Relaxed structures: AuCu2Al3

In AuCu2Al3, every Au atom was replaced by Co, Ni, Zn or Pt. Each began in the structure of AuCu2Al3, and the atoms and the lattice relaxed within its symmetry.

AuCu2Al3 (P4/mmm), unstable to distortion according to a learned potential, relaxed in OFR2 (VASP):
{"group": "P4/mmm", "cell": {"a": 3.219, "c": 8.172}, "sites": [["Al", "1d", 0.5, 0.5, 0.5], ["Al", "2h", 0.5, 0.5, 0.1776], ["Au", "1a", 0, 0, 0], ["Cu", "2g", 0, 0, 0.3423]]}

CoCu2Al3 (P4/mmm), spin-polarized, relaxed in r2SCAN (VASP):
{"group": "P4/mmm", "cell": {"a": 2.914, "c": 8.757}, "sites": [["Al", "1d", 0.5, 0.5, 0.5], ["Al", "2h", 0.5, 0.5, 0.1537], ["Co", "1a", 0, 0, 0], ["Cu", "2g", 0, 0, 0.3279]]}

NiCu2Al3 (P4/mmm), relaxed in r2SCAN (VASP):
{"group": "P4/mmm", "cell": {"a": 2.92, "c": 8.765}, "sites": [["Al", "1d", 0.5, 0.5, 0.5], ["Al", "2h", 0.5, 0.5, 0.1572], ["Cu", "2g", 0, 0, 0.3305], ["Ni", "1a", 0, 0, 0]]}

NiCu2Al3 (P4/mmm), relaxed in PBEsol (Quantum ESPRESSO):
{"group": "P4/mmm", "cell": {"a": 2.919, "c": 8.751}, "sites": [["Al", "1d", 0.5, 0.5, 0.5], ["Al", "2h", 0.5, 0.5, 0.1575], ["Cu", "2g", 0, 0, 0.3304], ["Ni", "1a", 0, 0, 0]]}

NiCu2Al3 (P4/mmm), relaxed in OFR2 (VASP):
{"group": "P4/mmm", "cell": {"a": 2.915, "c": 8.745}, "sites": [["Al", "1d", 0.5, 0.5, 0.5], ["Al", "2h", 0.5, 0.5, 0.1574], ["Cu", "2g", 0, 0, 0.3305], ["Ni", "1a", 0, 0, 0]]}

ZnCu2Al3 (P4/mmm), unstable to distortion according to a learned potential, relaxed in PBEsol (Quantum ESPRESSO):
{"group": "P4/mmm", "cell": {"a": 3.261, "c": 7.842}, "sites": [["Al", "1d", 0.5, 0.5, 0.5], ["Al", "2h", 0.5, 0.5, 0.1708], ["Cu", "2g", 0, 0, 0.3331], ["Zn", "1a", 0, 0, 0]]}

ZnCu2Al3 (P4/mmm), unstable to distortion according to a learned potential, relaxed in OFR2 (VASP):
{"group": "P4/mmm", "cell": {"a": 3.254, "c": 7.846}, "sites": [["Al", "1d", 0.5, 0.5, 0.5], ["Al", "2h", 0.5, 0.5, 0.1706], ["Cu", "2g", 0, 0, 0.3331], ["Zn", "1a", 0, 0, 0]]}

PtCu2Al3 (P4/mmm), unstable to distortion according to a learned potential, relaxed in OFR2 (VASP):
{"group": "P4/mmm", "cell": {"a": 3.096, "c": 8.388}, "sites": [["Al", "1d", 0.5, 0.5, 0.5], ["Al", "2h", 0.5, 0.5, 0.1721], ["Cu", "2g", 0, 0, 0.3395], ["Pt", "1a", 0, 0, 0]]}

NiCu2Al3 (P4/mmm), held on the lattice of AuCu2Al3, relaxed in r2SCAN (VASP):
{"group": "P4/mmm", "cell": {"a": 3.218, "c": 8.235}, "sites": [["Al", "1d", 0.5, 0.5, 0.5], ["Al", "2h", 0.5, 0.5, 0.1607], ["Cu", "2g", 0, 0, 0.331], ["Ni", "1a", 0, 0, 0]]}

NiCu2Al3 (P4/mmm), held on the lattice of AuCu2Al3, relaxed in PBEsol (Quantum ESPRESSO):
{"group": "P4/mmm", "cell": {"a": 3.222, "c": 8.176}, "sites": [["Al", "1d", 0.5, 0.5, 0.5], ["Al", "2h", 0.5, 0.5, 0.1614], ["Cu", "2g", 0, 0, 0.3308], ["Ni", "1a", 0, 0, 0]]}

NiCu2Al3 (P4/mmm), held on the lattice of AuCu2Al3, relaxed in OFR2 (VASP):
{"group": "P4/mmm", "cell": {"a": 3.22, "c": 8.171}, "sites": [["Al", "1d", 0.5, 0.5, 0.5], ["Al", "2h", 0.5, 0.5, 0.1611], ["Cu", "2g", 0, 0, 0.3311], ["Ni", "1a", 0, 0, 0]]}
